Relaxed structures: K2ZrTiO6

A uniaxial stress strained K2ZrTiO6 along [100]. Positive strain is tensile. Indices refer to the conventional cell of the ordered crystal (Cm). The atoms and the rest of the lattice relaxed, so that the only stress is the imposed one.

K2ZrTiO6 (Cm), relaxed in HSE06:
{"group": "Cm", "cell": {"a": 10.641, "b": 4.086, "c": 7.049, "beta": 119.2}, "sites": [["K", "2a", 0.1387, 0, 0.448], ["K", "2a", 0.3787, 0.5, 0.5579], ["O", "2a", 0.0746, 0.5, 0.6068], ["O", "2a", 0.1041, 0.5, 0.1884], ["O", "2a", 0.147, 0, 0.9406], ["O", "2a", 0.3248, 0.5, 0.0467], ["O", "2a", 0.406, 0, 0.8062], ["O", "2a", 0.4437, 0, 0.4015], ["Ti", "2a", 0.1092, 0.5, 0.9386], ["Zr", "2a", 0.3732, 0, 0.0654]]}

K2ZrTiO6 (Cm), relaxed in PBEsol:
{"group": "Cm", "cell": {"a": 10.594, "b": 4.092, "c": 6.99, "beta": 119.37}, "sites": [["K", "2a", 0.1366, 0, 0.4454], ["K", "2a", 0.3784, 0.5, 0.5589], ["O", "2a", 0.0764, 0.5, 0.6103], ["O", "2a", 0.1045, 0.5, 0.1921], ["O", "2a", 0.146, 0, 0.941], ["O", "2a", 0.3266, 0.5, 0.0462], ["O", "2a", 0.4042, 0, 0.8011], ["O", "2a", 0.4434, 0, 0.4031], ["Ti", "2a", 0.1105, 0.5, 0.9377], ["Zr", "2a", 0.3736, 0, 0.0641]]}

K2ZrTiO6 (Cm), relaxed in r2SCAN:
{"group": "Cm", "cell": {"a": 10.613, "b": 4.108, "c": 7.04, "beta": 119.35}, "sites": [["K", "2a", 0.1224, 0, 0.442], ["K", "2a", 0.3629, 0.5, 0.5542], ["O", "2a", 0.0569, 0.5, 0.5974], ["O", "2a", 0.0956, 0.5, 0.1971], ["O", "2a", 0.1733, 0, 0.9529], ["O", "2a", 0.3541, 0.5, 0.0596], ["O", "2a", 0.395, 0, 0.8095], ["O", "2a", 0.4232, 0, 0.3895], ["Ti", "2a", 0.39, 0, 0.0624], ["Zr", "2a", 0.1266, 0.5, 0.9354]]}

K2ZrTiO6 (Cm), relaxed in r2SCAN+rVV10:
{"group": "Cm", "cell": {"a": 10.55, "b": 4.106, "c": 7.003, "beta": 119.39}, "sites": [["K", "2a", 0.1366, 0, 0.4447], ["K", "2a", 0.3764, 0.5, 0.5576], ["O", "2a", 0.0783, 0.5, 0.6117], ["O", "2a", 0.1056, 0.5, 0.1918], ["O", "2a", 0.145, 0, 0.9402], ["O", "2a", 0.3276, 0.5, 0.0477], ["O", "2a", 0.4036, 0, 0.8009], ["O", "2a", 0.4431, 0, 0.4038], ["Ti", "2a", 0.1102, 0.5, 0.9369], ["Zr", "2a", 0.3736, 0, 0.0647]]}

K2ZrTiO6 (Cm), -0.8% uniaxial strain along [100], relaxed in HSE06:
{"group": "Cm", "cell": {"a": 10.558, "b": 4.099, "c": 7.044, "beta": 118.99}, "sites": [["K", "2a", 0.1383, 0, 0.4461], ["K", "2a", 0.3785, 0.5, 0.5598], ["O", "2a", 0.0753, 0.5, 0.6066], ["O", "2a", 0.1047, 0.5, 0.1882], ["O", "2a", 0.1463, 0, 0.9398], ["O", "2a", 0.3258, 0.5, 0.0472], ["O", "2a", 0.4054, 0, 0.8062], ["O", "2a", 0.4433, 0, 0.4022], ["Ti", "2a", 0.1094, 0.5, 0.9379], ["Zr", "2a", 0.3731, 0, 0.0661]]}

K2ZrTiO6 (Cm), -0.8% uniaxial strain along [100], relaxed in PBEsol:
{"group": "Cm", "cell": {"a": 10.509, "b": 4.105, "c": 6.983, "beta": 119.13}, "sites": [["K", "2a", 0.1362, 0, 0.4435], ["K", "2a", 0.3781, 0.5, 0.561], ["O", "2a", 0.077, 0.5, 0.61], ["O", "2a", 0.1051, 0.5, 0.1919], ["O", "2a", 0.1452, 0, 0.9402], ["O", "2a", 0.3276, 0.5, 0.0467], ["O", "2a", 0.4037, 0, 0.8011], ["O", "2a", 0.4429, 0, 0.4039], ["Ti", "2a", 0.1108, 0.5, 0.9369], ["Zr", "2a", 0.3734, 0, 0.0649]]}

K2ZrTiO6 (Cm), -0.8% uniaxial strain along [100], relaxed in r2SCAN:
{"group": "Cm", "cell": {"a": 10.528, "b": 4.122, "c": 7.033, "beta": 119.11}, "sites": [["K", "2a", 0.1228, 0, 0.44], ["K", "2a", 0.3633, 0.5, 0.5561], ["O", "2a", 0.0574, 0.5, 0.5966], ["O", "2a", 0.0961, 0.5, 0.1972], ["O", "2a", 0.1723, 0, 0.9523], ["O", "2a", 0.3548, 0.5, 0.0604], ["O", "2a", 0.3944, 0, 0.8097], ["O", "2a", 0.4225, 0, 0.3898], ["Ti", "2a", 0.3898, 0, 0.0633], ["Zr", "2a", 0.1266, 0.5, 0.9346]]}

K2ZrTiO6 (Cm), -0.8% uniaxial strain along [100], relaxed in r2SCAN+rVV10:
{"group": "Cm", "cell": {"a": 10.466, "b": 4.119, "c": 6.996, "beta": 119.15}, "sites": [["K", "2a", 0.1239, 0, 0.4404], ["K", "2a", 0.3637, 0.5, 0.5571], ["O", "2a", 0.0574, 0.5, 0.5954], ["O", "2a", 0.0969, 0.5, 0.1991], ["O", "2a", 0.1713, 0, 0.9518], ["O", "2a", 0.3557, 0.5, 0.0606], ["O", "2a", 0.3938, 0, 0.8084], ["O", "2a", 0.4211, 0, 0.3886], ["Ti", "2a", 0.3896, 0, 0.064], ["Zr", "2a", 0.1265, 0.5, 0.9345]]}

K2ZrTiO6 (Cm), +0.8% uniaxial strain along [100], relaxed in HSE06:
{"group": "Cm", "cell": {"a": 10.728, "b": 4.071, "c": 7.061, "beta": 119.44}, "sites": [["K", "2a", 0.1391, 0, 0.4501], ["K", "2a", 0.3791, 0.5, 0.556], ["O", "2a", 0.0739, 0.5, 0.6068], ["O", "2a", 0.1036, 0.5, 0.1887], ["O", "2a", 0.1477, 0, 0.9415], ["O", "2a", 0.3238, 0.5, 0.0459], ["O", "2a", 0.4065, 0, 0.8065], ["O", "2a", 0.4441, 0, 0.4003], ["Ti", "2a", 0.1089, 0.5, 0.9397], ["Zr", "2a", 0.3732, 0, 0.0646]]}

K2ZrTiO6 (Cm), +0.8% uniaxial strain along [100], relaxed in PBEsol:
{"group": "Cm", "cell": {"a": 10.679, "b": 4.078, "c": 6.998, "beta": 119.59}, "sites": [["K", "2a", 0.1369, 0, 0.4474], ["K", "2a", 0.3786, 0.5, 0.557], ["O", "2a", 0.0757, 0.5, 0.6106], ["O", "2a", 0.1038, 0.5, 0.1922], ["O", "2a", 0.1467, 0, 0.9419], ["O", "2a", 0.3255, 0.5, 0.0455], ["O", "2a", 0.4048, 0, 0.8012], ["O", "2a", 0.4438, 0, 0.4023], ["Ti", "2a", 0.1103, 0.5, 0.9386], ["Zr", "2a", 0.3737, 0, 0.0633]]}

K2ZrTiO6 (Cm), +0.8% uniaxial strain along [100], relaxed in r2SCAN:
{"group": "Cm", "cell": {"a": 10.697, "b": 4.095, "c": 7.048, "beta": 119.57}, "sites": [["K", "2a", 0.1222, 0, 0.4439], ["K", "2a", 0.3626, 0.5, 0.5523], ["O", "2a", 0.0564, 0.5, 0.5982], ["O", "2a", 0.0951, 0.5, 0.197], ["O", "2a", 0.1743, 0, 0.9534], ["O", "2a", 0.3533, 0.5, 0.0588], ["O", "2a", 0.3956, 0, 0.8093], ["O", "2a", 0.4238, 0, 0.3892], ["Ti", "2a", 0.3902, 0, 0.0616], ["Zr", "2a", 0.1265, 0.5, 0.9362]]}

K2ZrTiO6 (Cm), +0.8% uniaxial strain along [100], relaxed in r2SCAN+rVV10:
{"group": "Cm", "cell": {"a": 10.635, "b": 4.092, "c": 7.011, "beta": 119.63}, "sites": [["K", "2a", 0.1234, 0, 0.4445], ["K", "2a", 0.3631, 0.5, 0.5534], ["O", "2a", 0.0564, 0.5, 0.597], ["O", "2a", 0.0959, 0.5, 0.1991], ["O", "2a", 0.1734, 0, 0.9528], ["O", "2a", 0.3542, 0.5, 0.059], ["O", "2a", 0.395, 0, 0.808], ["O", "2a", 0.4223, 0, 0.3879], ["Ti", "2a", 0.39, 0, 0.0623], ["Zr", "2a", 0.1263, 0.5, 0.9362]]}

K2ZrTiO6 (Cm), +1.6% uniaxial strain along [100], relaxed in HSE06:
{"group": "Cm", "cell": {"a": 10.813, "b": 4.057, "c": 7.07, "beta": 119.65}, "sites": [["K", "2a", 0.1396, 0, 0.4521], ["K", "2a", 0.3794, 0.5, 0.5541], ["O", "2a", 0.0732, 0.5, 0.6069], ["O", "2a", 0.1032, 0.5, 0.1889], ["O", "2a", 0.1483, 0, 0.9424], ["O", "2a", 0.3228, 0.5, 0.0451], ["O", "2a", 0.4071, 0, 0.8067], ["O", "2a", 0.4446, 0, 0.3994], ["Ti", "2a", 0.1087, 0.5, 0.9406], ["Zr", "2a", 0.3733, 0, 0.0639]]}

K2ZrTiO6 (Cm), +1.6% uniaxial strain along [100], relaxed in PBEsol:
{"group": "Cm", "cell": {"a": 10.763, "b": 4.064, "c": 7.005, "beta": 119.81}, "sites": [["K", "2a", 0.1373, 0, 0.4495], ["K", "2a", 0.3788, 0.5, 0.5549], ["O", "2a", 0.0751, 0.5, 0.6109], ["O", "2a", 0.1032, 0.5, 0.1923], ["O", "2a", 0.1475, 0, 0.9428], ["O", "2a", 0.3245, 0.5, 0.0448], ["O", "2a", 0.4053, 0, 0.8013], ["O", "2a", 0.4443, 0, 0.4016], ["Ti", "2a", 0.1101, 0.5, 0.9393], ["Zr", "2a", 0.3739, 0, 0.0627]]}

K2ZrTiO6 (Cm), +1.6% uniaxial strain along [100], relaxed in r2SCAN:
{"group": "Cm", "cell": {"a": 10.782, "b": 4.081, "c": 7.057, "beta": 119.79}, "sites": [["K", "2a", 0.1378, 0, 0.4497], ["K", "2a", 0.378, 0.5, 0.5541], ["O", "2a", 0.0755, 0.5, 0.611], ["O", "2a", 0.1038, 0.5, 0.1908], ["O", "2a", 0.1474, 0, 0.942], ["O", "2a", 0.3247, 0.5, 0.046], ["O", "2a", 0.4055, 0, 0.8031], ["O", "2a", 0.444, 0, 0.401], ["Ti", "2a", 0.1095, 0.5, 0.9392], ["Zr", "2a", 0.3737, 0, 0.0631]]}

K2ZrTiO6 (Cm), +1.6% uniaxial strain along [100], relaxed in r2SCAN+rVV10:
{"group": "Cm", "cell": {"a": 10.719, "b": 4.079, "c": 7.019, "beta": 119.86}, "sites": [["K", "2a", 0.1232, 0, 0.4465], ["K", "2a", 0.3628, 0.5, 0.5515], ["O", "2a", 0.0559, 0.5, 0.5977], ["O", "2a", 0.0953, 0.5, 0.199], ["O", "2a", 0.1744, 0, 0.9533], ["O", "2a", 0.3534, 0.5, 0.0581], ["O", "2a", 0.3956, 0, 0.8078], ["O", "2a", 0.423, 0, 0.3876], ["Ti", "2a", 0.3902, 0, 0.0615], ["Zr", "2a", 0.1262, 0.5, 0.9369]]}

K2ZrTiO6 (Cm), +1.6% uniaxial strain along [100], other dimensions held, relaxed in HSE06:
{"group": "Cm", "cell": {"a": 10.813, "b": 4.085, "c": 7.079, "beta": 119.61}, "sites": [["K", "2a", 0.1392, 0, 0.4509], ["K", "2a", 0.3802, 0.5, 0.5557], ["O", "2a", 0.0729, 0.5, 0.6059], ["O", "2a", 0.1034, 0.5, 0.1887], ["O", "2a", 0.1486, 0, 0.9427], ["O", "2a", 0.3228, 0.5, 0.0447], ["O", "2a", 0.4073, 0, 0.8075], ["O", "2a", 0.444, 0, 0.3989], ["Ti", "2a", 0.109, 0.5, 0.9412], ["Zr", "2a", 0.3725, 0, 0.0637]]}

K2ZrTiO6 (Cm), +1.6% uniaxial strain along [100], other dimensions held, relaxed in PBEsol:
{"group": "Cm", "cell": {"a": 10.763, "b": 4.092, "c": 7.017, "beta": 119.76}, "sites": [["K", "2a", 0.1369, 0, 0.4483], ["K", "2a", 0.3795, 0.5, 0.5566], ["O", "2a", 0.0748, 0.5, 0.6102], ["O", "2a", 0.1034, 0.5, 0.1919], ["O", "2a", 0.1478, 0, 0.9429], ["O", "2a", 0.3246, 0.5, 0.0446], ["O", "2a", 0.4055, 0, 0.8021], ["O", "2a", 0.4438, 0, 0.4013], ["Ti", "2a", 0.1104, 0.5, 0.9396], ["Zr", "2a", 0.3733, 0, 0.0625]]}

K2ZrTiO6 (Cm), +1.6% uniaxial strain along [100], other dimensions held, relaxed in r2SCAN:
{"group": "Cm", "cell": {"a": 10.782, "b": 4.109, "c": 7.068, "beta": 119.74}, "sites": [["K", "2a", 0.1374, 0, 0.4486], ["K", "2a", 0.3788, 0.5, 0.5557], ["O", "2a", 0.0752, 0.5, 0.6103], ["O", "2a", 0.104, 0.5, 0.1905], ["O", "2a", 0.1476, 0, 0.9422], ["O", "2a", 0.3248, 0.5, 0.0457], ["O", "2a", 0.4057, 0, 0.8038], ["O", "2a", 0.4435, 0, 0.4006], ["Ti", "2a", 0.1098, 0.5, 0.9396], ["Zr", "2a", 0.3731, 0, 0.063]]}

K2ZrTiO6 (Cm), +1.6% uniaxial strain along [100], other dimensions held, relaxed in r2SCAN+rVV10:
{"group": "Cm", "cell": {"a": 10.719, "b": 4.106, "c": 7.03, "beta": 119.78}, "sites": [["K", "2a", 0.1225, 0, 0.4449], ["K", "2a", 0.3631, 0.5, 0.5525], ["O", "2a", 0.0564, 0.5, 0.598], ["O", "2a", 0.0951, 0.5, 0.1982], ["O", "2a", 0.1743, 0, 0.9536], ["O", "2a", 0.3532, 0.5, 0.058], ["O", "2a", 0.3955, 0, 0.8083], ["O", "2a", 0.4233, 0, 0.3883], ["Ti", "2a", 0.3899, 0, 0.0612], ["Zr", "2a", 0.1267, 0.5, 0.937]]}
